Relaxed structures: Mg2ZnO3

The amount of Al in Mg2ZnO3 was varied, by putting it in place of one Mg atom (site 3 of 4) in cells of 36 and 12 atoms. In each cell the atoms and the lattice relaxed.

Mg2ZnO3 (P3m1), relaxed in LDA+U (VASP):
{"group": "P3m1", "cell": {"a": 3.205, "c": 14.924}, "sites": [["Mg", "1b", "1/3", "2/3", 0.337], ["Mg", "1c", "2/3", "1/3", 0.1666], ["Mg", "1c", "2/3", "1/3", 0.5075], ["Mg", "1c", "2/3", "1/3", 0.8372], ["O", "1b", "1/3", "2/3", 0.1302], ["O", "1b", "1/3", "2/3", 0.4687], ["O", "1b", "1/3", "2/3", 0.8005], ["O", "1c", "2/3", "1/3", 0.2984], ["O", "1c", "2/3", "1/3", 0.6397], ["O", "1c", "2/3", "1/3", 0.9694], ["Zn", "1b", "1/3", "2/3", 0.0041], ["Zn", "1b", "1/3", "2/3", 0.6743]]}

Mg2ZnO3 (P3m1), relaxed in LDA (SIESTA):
{"group": "P3m1", "cell": {"a": 3.27, "c": 15.009}, "sites": [["Mg", "1b", "1/3", "2/3", 0.336], ["Mg", "1c", "2/3", "1/3", 0.1687], ["Mg", "1c", "2/3", "1/3", 0.5037], ["Mg", "1c", "2/3", "1/3", 0.8364], ["O", "1b", "1/3", "2/3", 0.136], ["O", "1b", "1/3", "2/3", 0.4678], ["O", "1b", "1/3", "2/3", 0.8032], ["O", "1c", "2/3", "1/3", 0.3006], ["O", "1c", "2/3", "1/3", 0.6358], ["O", "1c", "2/3", "1/3", 0.9686], ["Zn", "1b", "1/3", "2/3", 0.0048], ["Zn", "1b", "1/3", "2/3", 0.672]]}

Al substituting for Mg (site 3 of 4) in Mg2ZnO3 (P3m1), 8.33% Al, relaxed in r2SCAN (VASP):
{"group": "P31m", "cell": {"a": 5.681, "c": 15.192}, "sites": [["Al", "1a", 0, 0, 0.4966], ["Mg", "1a", 0, 0, 0.1584], ["Mg", "1a", 0, 0, 0.8329], ["Mg", "2b", "1/3", "2/3", 0.1618], ["Mg", "2b", "1/3", "2/3", 0.4992], ["Mg", "2b", "1/3", "2/3", 0.8278], ["Mg", "3c", 0, 0.3276, 0.6674], ["O", "1a", 0, 0, 0.0275], ["O", "1a", 0, 0, 0.3792], ["O", "1a", 0, 0, 0.702], ["O", "2b", "1/3", "2/3", 0.0312], ["O", "2b", "1/3", "2/3", 0.371], ["O", "2b", "1/3", "2/3", 0.6938], ["O", "3c", 0, 0.3032, 0.5336], ["O", "3c", 0, 0.3308, 0.1982], ["O", "3c", 0, 0.3362, 0.8584], ["Zn", "3c", 0, 0.3355, 0.3279], ["Zn", "3c", 0, 0.3363, 0.9919]]}

Al substituting for Mg (site 3 of 4) in Mg2ZnO3 (P3m1), 8.33% Al, relaxed in PBEsol (GPAW):
{"group": "P31m", "cell": {"a": 5.702, "c": 15.175}, "sites": [["Al", "1a", 0, 0, 0.4958], ["Mg", "1a", 0, 0, 0.1587], ["Mg", "1a", 0, 0, 0.8345], ["Mg", "2b", "1/3", "2/3", 0.1622], ["Mg", "2b", "1/3", "2/3", 0.4987], ["Mg", "2b", "1/3", "2/3", 0.8288], ["Mg", "3c", 0, 0.3275, 0.6677], ["O", "1a", 0, 0, 0.0267], ["O", "1a", 0, 0, 0.377], ["O", "1a", 0, 0, 0.7026], ["O", "2b", "1/3", "2/3", 0.0305], ["O", "2b", "1/3", "2/3", 0.3694], ["O", "2b", "1/3", "2/3", 0.6941], ["O", "3c", 0, 0.3042, 0.533], ["O", "3c", 0, 0.3307, 0.1984], ["O", "3c", 0, 0.3363, 0.8595], ["Zn", "3c", 0, 0.336, 0.3277], ["Zn", "3c", 0, 0.3364, 0.9924]]}

Al substituting for Mg (site 3 of 4) in Mg2ZnO3 (P3m1), 8.33% Al, relaxed in LDA+U (VASP):
{"group": "P31m", "cell": {"a": 5.575, "c": 14.826}, "sites": [["Al", "1a", 0, 0, 0.4918], ["Mg", "1a", 0, 0, 0.1585], ["Mg", "1a", 0, 0, 0.8382], ["Mg", "2b", "1/3", "2/3", 0.1624], ["Mg", "2b", "1/3", "2/3", 0.4947], ["Mg", "2b", "1/3", "2/3", 0.8323], ["Mg", "3c", 0, 0.3279, 0.6669], ["O", "1a", 0, 0, 0.0253], ["O", "1a", 0, 0, 0.3711], ["O", "1a", 0, 0, 0.7046], ["O", "2b", "1/3", "2/3", 0.0291], ["O", "2b", "1/3", "2/3", 0.3633], ["O", "2b", "1/3", "2/3", 0.6964], ["O", "3c", 0, 0.3056, 0.5303], ["O", "3c", 0, 0.3303, 0.2003], ["O", "3c", 0, 0.3365, 0.8661], ["Zn", "3c", 0, 0.3365, 0.9945], ["Zn", "3c", 0, 0.3368, 0.3262]]}

Al substituting for Mg (site 3 of 4) in Mg2ZnO3 (P3m1), 8.33% Al, relaxed in LDA (CP2K):
{"group": "P31m", "cell": {"a": 5.664, "c": 15.097}, "sites": [["Al", "1a", 0, 0, 0.4955], ["Mg", "1a", 0, 0, 0.1577], ["Mg", "1a", 0, 0, 0.8352], ["Mg", "2b", "1/3", "2/3", 0.1627], ["Mg", "2b", "1/3", "2/3", 0.4976], ["Mg", "2b", "1/3", "2/3", 0.8296], ["Mg", "3c", 0, 0.327, 0.6676], ["O", "1a", 0, 0, 0.0257], ["O", "1a", 0, 0, 0.3776], ["O", "1a", 0, 0, 0.7035], ["O", "2b", "1/3", "2/3", 0.0306], ["O", "2b", "1/3", "2/3", 0.3677], ["O", "2b", "1/3", "2/3", 0.6947], ["O", "3c", 0, 0.3024, 0.5326], ["O", "3c", 0, 0.3299, 0.1986], ["O", "3c", 0, 0.3364, 0.8604], ["Zn", "3c", 0, 0.3343, 0.3274], ["Zn", "3c", 0, 0.3369, 0.9926]]}

Al substituting for Mg (site 3 of 4) in Mg2ZnO3 (P3m1), 25% Al, relaxed in r2SCAN (VASP):
12
Lattice="3.2731 0 0 -1.6365 2.8346 0 0 0 15.3695" pbc="T T T"
Zn 0 1.89 0.132
O 0 1.89 2.164
Mg 1.637 0.945 2.608
O 1.637 0.945 4.636
Mg 0 1.89 5.093
O 0 1.89 7.251
Al 1.637 0.945 7.753
O 1.637 0.945 9.524
Zn 0 1.89 10.359
O 0 1.89 12.313
Mg 1.637 0.945 12.924
O 1.637 0.945 14.903

Al substituting for Mg (site 3 of 4) in Mg2ZnO3 (P3m1), 25% Al, relaxed in PBEsol (GPAW):
12
Lattice="3.2861 0 0 -1.6431 2.8459 0 0 0 15.3413" pbc="T T T"
Zn 0 1.897 0.119
O 0 1.897 2.135
Mg 1.643 0.949 2.585
O 1.643 0.949 4.621
Mg 0 1.897 5.09
O 0 1.897 7.253
Al 1.643 0.949 7.756
O 1.643 0.949 9.555
Zn 0 1.897 10.334
O 0 1.897 12.278
Mg 1.643 0.949 12.891
O 1.643 0.949 14.88

Al substituting for Mg (site 3 of 4) in Mg2ZnO3 (P3m1), 25% Al, relaxed in LDA+U (VASP):
12
Lattice="3.2143 0 0 -1.6072 2.7837 0 0 0 15.023" pbc="T T T"
Zn 0 1.856 0.08
O 0 1.856 1.978
Mg 1.607 0.928 2.483
O 1.607 0.928 4.483
Mg 0 1.856 5.007
O 0 1.856 7.172
Al 1.607 0.928 7.664
O 1.607 0.928 9.468
Zn 0 1.856 10.132
O 0 1.856 11.98
Mg 1.607 0.928 12.615
O 1.607 0.928 14.577

Al substituting for Mg (site 3 of 4) in Mg2ZnO3 (P3m1), 25% Al, relaxed in LDA (CP2K):
12
Lattice="3.2605 0 0 -1.6302 2.8237 0 0 0 15.2812" pbc="T T T"
Zn 0 1.882 0.117
O 0 1.882 2.107
Mg 1.63 0.941 2.566
O 1.63 0.941 4.593
Mg 0 1.882 5.081
O 0 1.882 7.258
Al 1.63 0.941 7.744
O 1.63 0.941 9.518
Zn 0 1.882 10.292
O 0 1.882 12.216
Mg 1.63 0.941 12.837
O 1.63 0.941 14.818
